Relaxed structures: Ti2Nb2C3

One point defect at a time was put into Ti2Nb2C3: Nb-on-Ti antisite; Ti-on-Nb antisite. The perfect cell has 28 atoms. Its lattice was held, and the atoms relaxed.

Ti2Nb2C3 (P-1), relaxed in r2SCAN:
{"group": "P-1", "cell": {"a": 3.117, "b": 5.327, "c": 5.384, "alpha": 99.13, "beta": 90.0, "gamma": 107.01}, "sites": [["C", "1a", 0, 0, 0], ["C", "2i", 0.2503, 0.5005, 0.7536], ["Nb", "2i", 0.1312, 0.2622, 0.3663], ["Ti", "2i", 0.3734, 0.747, 0.1105]]}

Ti2Nb2C3 (P-1), relaxed in PBEsol:
{"group": "P-1", "cell": {"a": 3.093, "b": 5.284, "c": 5.344, "alpha": 98.98, "beta": 90.0, "gamma": 107.02}, "sites": [["C", "1a", 0, 0, 0], ["C", "2i", 0.2497, 0.4993, 0.7536], ["Nb", "2i", 0.1311, 0.262, 0.3669], ["Ti", "2i", 0.3735, 0.7472, 0.1106]]}

Ti2Nb2C3 (P-1), relaxed in r2SCAN+D3(BJ):
{"group": "P-1", "cell": {"a": 3.102, "b": 5.301, "c": 5.359, "alpha": 80.99, "beta": 90.0, "gamma": 72.99}, "sites": [["C", "1a", 0, 0, 0], ["C", "2i", 0.2504, 0.4992, 0.7538], ["Nb", "2i", 0.1305, 0.7392, 0.3674], ["Ti", "2i", 0.3734, 0.2531, 0.1109]]}

A neutral Nb-on-Ti antisite in Ti2Nb2C3 (P-1), 28-atom cell, relaxed in r2SCAN:
28
Lattice="-5.0943 -4.675 0.0007 -4.202 1.5583 -5.3088 5.9866 -1.5583 -5.3102" pbc="T T T"
Ti 0.393 -1.551 -10.031
C -1.006 -3.099 -9.306
Nb -2.326 -4.675 -8.661
Nb -2.306 -1.558 -8.67
Nb -0.113 -3.121 -7.254
Nb -0.11 -0.007 -7.265
C -1.431 -4.675 -6.615
C -6.532 -3.115 -6.628
C -1.429 -1.558 -6.618
Ti -2.8 -3.117 -5.9
Ti 2.282 -1.561 -5.896
Ti -2.818 -0.002 -5.896
C 0.892 -6.233 -5.31
C 0.892 -3.117 -5.311
C -4.183 -1.539 -5.326
C 0.913 -0.02 -5.323
Ti -0.496 -4.675 -4.719
Nb -5.586 -3.117 -4.695
Ti -0.495 -1.566 -4.72
C -1.872 -3.118 -4.004
C 3.216 -1.559 -4.004
C -1.896 -0.018 -3.998
Nb -3.188 -4.674 -3.359
Nb -3.194 -1.559 -3.356
Nb -1.006 -3.11 -1.955
Nb -1.007 0.005 -1.944
C -2.324 -1.559 -1.307
Ti -3.713 -3.111 -0.585

A neutral Nb-on-Ti antisite in Ti2Nb2C3 (P-1), 28-atom cell, relaxed in PBEsol:
28
Lattice="-5.0531 -4.64 -0.0057 -4.1747 1.5467 -5.2766 5.9315 -1.5467 -5.2652" pbc="T T T"
Ti 0.378 -1.541 -9.959
C -1.005 -3.075 -9.24
Nb -2.318 -4.64 -8.6
Nb -2.302 -1.544 -8.608
Nb -0.12 -3.096 -7.206
Nb -0.116 -0.006 -7.218
C -1.433 -4.64 -6.571
C -6.493 -3.092 -6.59
C -1.432 -1.545 -6.572
Ti -2.786 -3.093 -5.862
Ti 2.257 -1.551 -5.852
Ti -2.802 -0.001 -5.859
C 0.878 -3.094 -5.272
C -4.155 -1.527 -5.293
C 5.931 -1.546 -5.264
C 0.9 -0.021 -5.285
Ti -0.497 -4.64 -4.687
Nb -5.546 -3.094 -4.671
Ti -0.497 -1.552 -4.688
C -1.857 -3.094 -3.978
C 3.191 -1.547 -3.972
C -1.881 -0.018 -3.97
Nb -3.169 -4.639 -3.338
Nb -3.175 -1.549 -3.333
Nb -0.997 -3.088 -1.947
Nb -0.999 0.003 -1.934
C -2.312 -1.548 -1.301
Ti -3.684 -3.088 -0.586

A neutral Nb-on-Ti antisite in Ti2Nb2C3 (P-1), 28-atom cell, relaxed in r2SCAN+D3(BJ):
28
Lattice="-5.0686 -4.653 -0.0043 -4.1861 1.551 -5.2904 5.9512 -1.551 -5.2819" pbc="T T T"
Ti 0.381 -1.544 -9.986
C -1.012 -3.083 -9.268
Nb -2.331 -4.653 -8.621
Nb -2.312 -1.551 -8.63
Nb -0.112 -3.106 -7.229
Nb -0.108 -0.006 -7.24
C -1.429 -4.653 -6.588
C -6.505 -3.1 -6.606
C -1.427 -1.55 -6.59
Ti -2.791 -3.102 -5.88
Ti 2.266 -1.554 -5.871
Ti -2.808 -0.002 -5.876
C 0.882 -6.203 -5.286
C 0.882 -3.103 -5.288
C -4.166 -1.531 -5.308
C 0.904 -0.021 -5.3
Ti -0.499 -4.653 -4.698
Nb -5.563 -3.103 -4.678
Ti -0.498 -1.558 -4.699
C -1.868 -3.103 -3.989
C 3.194 -1.551 -3.985
C -1.893 -0.018 -3.983
Nb -3.183 -4.652 -3.344
Nb -3.189 -1.552 -3.34
Nb -0.994 -3.096 -1.953
Nb -0.996 0.004 -1.942
C -2.312 -1.552 -1.303
Ti -3.694 -3.096 -0.588

A neutral Ti-on-Nb antisite in Ti2Nb2C3 (P-1), 28-atom cell, relaxed in r2SCAN:
28
Lattice="-5.0943 -4.675 0.0007 -4.202 1.5583 -5.3088 5.9866 -1.5583 -5.3102" pbc="T T T"
C -3.303 -4.673 -10.586
Ti 0.406 -1.548 -10.035
C -0.994 -3.125 -9.3
Ti -2.27 -4.674 -8.69
Nb -2.291 -1.569 -8.68
Nb -0.12 -3.125 -7.262
Nb -0.129 0.001 -7.247
C -1.446 -4.676 -6.646
C -6.534 -3.117 -6.614
C -1.437 -1.561 -6.62
Ti -2.813 -3.116 -5.898
Ti 2.279 -1.561 -5.901
Ti -2.82 0.011 -5.885
C 0.891 -3.123 -5.308
C -4.202 -1.553 -5.304
C 0.894 -0.001 -5.315
Ti -0.492 -4.679 -4.725
Ti -5.59 -3.116 -4.719
Ti -0.49 -1.566 -4.727
C -1.877 -3.117 -4.003
C 3.222 -1.558 -4.001
C -1.885 0.008 -3.988
Nb -3.192 -4.675 -3.366
Nb -3.183 -1.55 -3.368
Nb -1.013 0.008 -1.95
Nb -1.014 -3.116 -1.939
C -2.327 -1.553 -1.311
Ti -3.712 -3.126 -0.577

A neutral Ti-on-Nb antisite in Ti2Nb2C3 (P-1), 28-atom cell, relaxed in PBEsol:
28
Lattice="-5.0531 -4.64 -0.0057 -4.1747 1.5467 -5.2766 5.9315 -1.5467 -5.2652" pbc="T T T"
C -3.289 -4.638 -10.516
Ti 0.389 -1.539 -9.962
C -0.992 -3.102 -9.236
Ti -2.266 -4.639 -8.627
Nb -2.287 -1.557 -8.618
Nb -0.126 -3.101 -7.214
Nb -0.132 0.001 -7.202
C -1.448 -4.641 -6.602
C -6.494 -3.094 -6.576
C -1.438 -1.549 -6.575
Ti -2.799 -3.092 -5.86
Ti 2.252 -1.549 -5.856
Ti -2.804 0.01 -5.848
C 0.877 -3.099 -5.271
C -4.175 -1.542 -5.273
C 0.88 -0.001 -5.276
Ti -0.495 -4.643 -4.693
Ti -5.551 -3.093 -4.692
Ti -0.493 -1.552 -4.694
C -1.861 -3.094 -3.976
C 3.195 -1.547 -3.968
C -1.868 0.009 -3.962
Nb -3.173 -4.64 -3.342
Nb -3.165 -1.538 -3.344
Nb -1.005 -3.093 -1.931
Nb -1.004 0.007 -1.939
C -2.314 -1.543 -1.304
Ti -3.683 -3.102 -0.578

A neutral Ti-on-Nb antisite in Ti2Nb2C3 (P-1), 28-atom cell, relaxed in r2SCAN+D3(BJ):
28
Lattice="-5.0686 -4.653 -0.0043 -4.1861 1.551 -5.2904 5.9512 -1.551 -5.2819" pbc="T T T"
C -3.297 -4.651 -10.542
Ti 0.393 -1.541 -9.99
C -1 -3.111 -9.262
Ti -2.274 -4.652 -8.65
Nb -2.297 -1.561 -8.64
Nb -0.118 -3.11 -7.237
Nb -0.126 0.001 -7.223
C -1.445 -4.654 -6.619
C -6.506 -3.102 -6.591
C -1.434 -1.553 -6.593
Ti -2.804 -3.101 -5.878
Ti 2.262 -1.553 -5.876
Ti -2.81 0.011 -5.865
C 0.881 -3.108 -5.285
C -4.186 -1.546 -5.286
C 0.884 -0.001 -5.292
Ti -0.496 -4.657 -4.704
Ti -5.567 -3.101 -4.703
Ti -0.493 -1.558 -4.706
C -1.873 -3.103 -3.989
C 3.2 -1.551 -3.982
C -1.881 0.009 -3.973
Nb -3.179 -1.542 -3.351
Nb -3.188 -4.653 -3.349
Nb -1.002 -3.101 -1.938
Nb -1.001 0.008 -1.948
C -2.315 -1.546 -1.306
Ti -3.693 -3.111 -0.58
